Relaxed structures: BiSCl

One point defect at a time was put into BiSCl: Bi vacancy; Bi interstitial; Ar interstitial. The perfect cell has 24 atoms. Its lattice was held, and the atoms relaxed.

BiSCl (Pnma), relaxed in rev-vdW-DF2 (VASP):
{"group": "Pnma", "cell": {"a": 7.798, "b": 3.997, "c": 9.884}, "sites": [["Bi", "4c", 0.143, 0.25, 0.8658], ["Cl", "4c", 0.0172, 0.25, 0.311], ["S", "4c", 0.1791, 0.75, 0.051]]}

BiSCl (Pnma), relaxed in optB88-vdW (CP2K):
{"group": "Pnma", "cell": {"a": 7.946, "b": 4.095, "c": 9.894}, "sites": [["Bi", "4c", 0.1436, 0.75, 0.8657], ["Cl", "4c", 0.0095, 0.75, 0.3139], ["S", "4c", 0.1765, 0.25, 0.0518]]}

A neutral Bi vacancy in BiSCl (Pnma), 24-atom cell, spin-polarized, relaxed in rev-vdW-DF2 (VASP):
23
Lattice="0 -7.9948 0 7.7982 -3.9974 0 0 3.9974 9.8842" pbc="T T T"
S 6.341 -6.995 0.376
S 0.844 -6.995 0.83
Bi 0.924 -2.998 1.552
Cl 3.902 -9.158 1.786
Cl 3.902 -4.833 1.786
Cl 7.551 -8.813 3.082
Cl 7.551 -5.178 3.082
Bi 4.889 -6.995 3.52
Bi 5.009 -2.998 3.599
S 2.35 -6.995 4.349
S 2.492 -2.998 4.345
S 5.193 -5.065 5.446
S 5.193 -0.931 5.446
Bi 2.681 -5.021 6.184
Bi 2.681 -0.975 6.184
Cl 0.011 -2.998 6.698
Cl 0.096 0.999 6.978
Cl 3.954 -2.998 7.931
Cl 3.659 0.999 8.106
Bi 6.53 -5.081 8.509
Bi 6.53 -0.915 8.509
S 1.192 -4.658 9.494
S 1.192 -1.338 9.494

A neutral Bi interstitial in BiSCl (Pnma), 24-atom cell, relaxed in rev-vdW-DF2 (VASP):
25
Lattice="0 -7.9948 0 7.7982 -3.9974 0 0 3.9974 9.8842" pbc="T T T"
S 6.447 -6.894 0.659
S 6.446 -3.046 0.66
Bi 1.219 -6.925 1.316
Bi 1.22 -3.013 1.314
Cl 3.842 -4.971 1.824
Cl 3.675 -8.971 2.048
Cl 7.711 -8.968 3.084
Cl 0.007 -0.972 3.184
Bi 5.208 -6.936 3.558
Bi 5.209 -3.011 3.559
S 2.624 -6.853 4.324
S 2.624 -3.09 4.324
S 5.338 -0.974 5.336
S 5.378 -4.973 5.439
Bi 2.812 -0.974 5.944
Bi 2.802 -4.971 6.214
Cl 0.12 -3.485 6.561
Cl 0.119 1.534 6.567
Bi 7.582 -4.973 7.363
Cl 4.027 -2.785 7.929
Cl 4.026 0.84 7.928
Bi 6.576 -0.972 8.692
Bi 5.23 -4.97 9.335
S 1.564 -0.973 9.397
S 1.388 3.026 9.402

A neutral Bi interstitial in BiSCl (Pnma), 24-atom cell, relaxed in optB88-vdW (CP2K):
25
Lattice="0 -8.189 0 7.9457 -4.0945 0 0 4.0945 9.8939" pbc="T T T"
S 6.593 -11.292 0.669
S 6.593 -7.08 0.668
Bi 1.247 -7.092 1.299
Bi 1.247 -3.092 1.298
Cl 3.975 -5.092 1.801
Cl 3.753 -9.187 2.011
Cl 7.923 -9.186 3.1
Cl 0.038 -0.997 3.193
Bi 5.303 -7.099 3.565
Bi 5.303 -3.086 3.565
S 2.679 -7.037 4.339
S 2.679 -3.147 4.339
S 5.45 -0.998 5.338
S 5.439 -5.092 5.44
Bi 2.906 -0.997 5.971
Bi 2.813 -5.091 6.211
Cl 0.049 -3.571 6.586
Cl 0.048 1.576 6.586
Bi 7.748 -5.092 7.303
Cl 4.071 -2.88 7.986
Cl 4.071 0.886 7.986
Bi 6.662 -0.997 8.719
Bi 5.394 -5.091 9.332
S 1.602 -0.997 9.384
S 1.368 3.097 9.395

A neutral Ar interstitial in BiSCl (Pnma), 24-atom cell, relaxed in rev-vdW-DF2 (VASP):
25
Lattice="0 -7.9948 0 7.7982 -3.9974 0 0 3.9974 9.8842" pbc="T T T"
S 6.418 -10.811 0.514
S 6.418 -7.177 0.514
Bi 1.137 -6.938 1.298
Bi 1.137 -3.056 1.298
Cl 3.787 -4.997 1.821
Cl 3.732 -8.994 1.917
Cl 7.303 -4.997 2.509
Cl 7.759 -8.994 3.184
Bi 5.016 -6.99 3.598
Bi 5.016 -3.003 3.598
S 2.546 -7.026 4.473
S 2.546 -2.968 4.473
Ar 0.285 -0.999 5.228
S 5.182 -4.997 5.445
S 5.462 -0.999 5.414
Bi 2.681 -4.997 6.26
Bi 3.059 -0.999 6.363
Cl 0.14 -3.294 7.016
Cl 0.14 1.296 7.016
Cl 4.074 -3.052 8.061
Cl 4.074 1.054 8.061
Bi 6.707 -4.997 8.505
Bi 6.621 -0.999 8.725
S 1.45 -0.999 9.305
S 1.375 2.998 9.458
